Relaxed structures: Zr2N2ClBr

In a sheet of Zr2N2ClBr, one Zr atom in 8 (site 1 of 2) was replaced by V, Ta or Bi. All runs used one cell of 24 atoms, in which the atoms and the in-plane lattice relaxed.

A sheet of Zr2N2ClBr, relaxed in PBE (VASP):
24
Lattice="7.2946 0 0 -3.6473 6.3173 0 0 0 19.3845" pbc="T T F"
Br 0 2.106 6.484
Br 3.647 2.106 6.484
Br -1.824 5.264 6.484
Br 1.824 5.264 6.484
Zr 0 0 8.481
Zr 3.647 0 8.481
Zr -1.824 3.159 8.481
Zr 1.824 3.159 8.481
N 1.824 1.053 8.919
N 5.471 1.053 8.919
N 0 4.212 8.919
N 3.647 4.212 8.919
N 0 0 10.649
N 3.647 0 10.649
N -1.824 3.159 10.649
N 1.824 3.159 10.649
Zr 1.824 1.053 11.089
Zr 5.471 1.053 11.089
Zr 0 4.212 11.089
Zr 3.647 4.212 11.089
Cl 0 2.106 12.894
Cl 3.647 2.106 12.894
Cl -1.824 5.264 12.894
Cl 1.824 5.264 12.894

V substituting for Zr (site 1 of 2) in a sheet of Zr2N2ClBr, 1 in 8, spin-polarized, relaxed in PBE (VASP):
24
Lattice="7.2279 0 0 -3.6139 6.2595 0 0 0 19.3845" pbc="T T F"
Br 0 2.089 6.488
Br 3.614 2.087 6.516
Br -1.804 5.215 6.488
Br 1.804 5.215 6.488
Zr -1.791 3.139 8.437
Zr 1.791 3.139 8.437
Zr 0 6.241 8.437
V 0 0 8.733
N 1.692 0.977 8.905
N 5.536 0.977 8.905
N 0 4.173 8.911
N 3.614 4.306 8.905
N 3.614 0.009 10.615
N 1.814 3.125 10.615
N 5.414 3.125 10.615
N 0 0 10.68
Zr 1.814 1.047 11.078
Zr 5.414 1.047 11.078
Zr 0 4.173 11.078
Zr 3.614 4.165 11.078
Cl 0 2.095 12.894
Cl 3.614 2.087 12.896
Cl -1.8 5.212 12.894
Cl 1.8 5.212 12.894

Ta substituting for Zr (site 1 of 2) in a sheet of Zr2N2ClBr, 1 in 8, spin-polarized, relaxed in PBE (VASP):
24
Lattice="7.2862 0 0 -3.6431 6.3101 0 0 0 19.3845" pbc="T T F"
Br 0 2.067 6.51
Br 3.643 2.103 6.511
Br -1.853 5.277 6.51
Br 1.853 5.277 6.51
Zr 3.643 0.001 8.482
Zr 1.822 3.154 8.482
Zr 5.464 3.154 8.482
Ta 0 0 8.613
N 1.739 1.004 8.893
N 5.547 1.004 8.893
N 0 4.207 8.897
N 3.643 4.301 8.893
N 0 0 10.642
N -1.82 3.156 10.64
N 1.82 3.156 10.64
N 0 6.309 10.64
Zr 1.843 1.064 11.078
Zr 5.443 1.064 11.078
Zr 0 4.207 11.062
Zr 3.643 4.182 11.078
Cl 0 2.091 12.879
Cl 3.643 2.103 12.888
Cl -1.832 5.264 12.879
Cl 1.832 5.264 12.879

Bi substituting for Zr (site 1 of 2) in a sheet of Zr2N2ClBr, 1 in 8, spin-polarized, relaxed in PBE (VASP):
24
Lattice="7.358 0 0 -3.679 6.3722 0 0 0 19.3845" pbc="T T F"
Br 0 2.259 6.402
Br -1.723 5.243 6.402
Br 1.723 5.243 6.402
Br 3.679 2.124 6.457
Bi 0 0 8.322
Zr 3.679 0.004 8.492
Zr 1.843 3.184 8.492
Zr 5.515 3.184 8.492
N 1.924 1.111 8.945
N 5.434 1.111 8.945
N 0 4.248 8.931
N 3.679 4.15 8.945
N 0 0 10.691
N -1.834 3.189 10.679
N 1.834 3.189 10.679
N 0 6.366 10.679
Zr 1.839 1.062 11.122
Zr 5.518 1.062 11.122
Zr 0 4.248 11.093
Zr 3.679 4.248 11.122
Cl 0 2.124 12.911
Cl 3.679 2.124 12.913
Cl -1.839 5.31 12.911
Cl 1.839 5.31 12.911
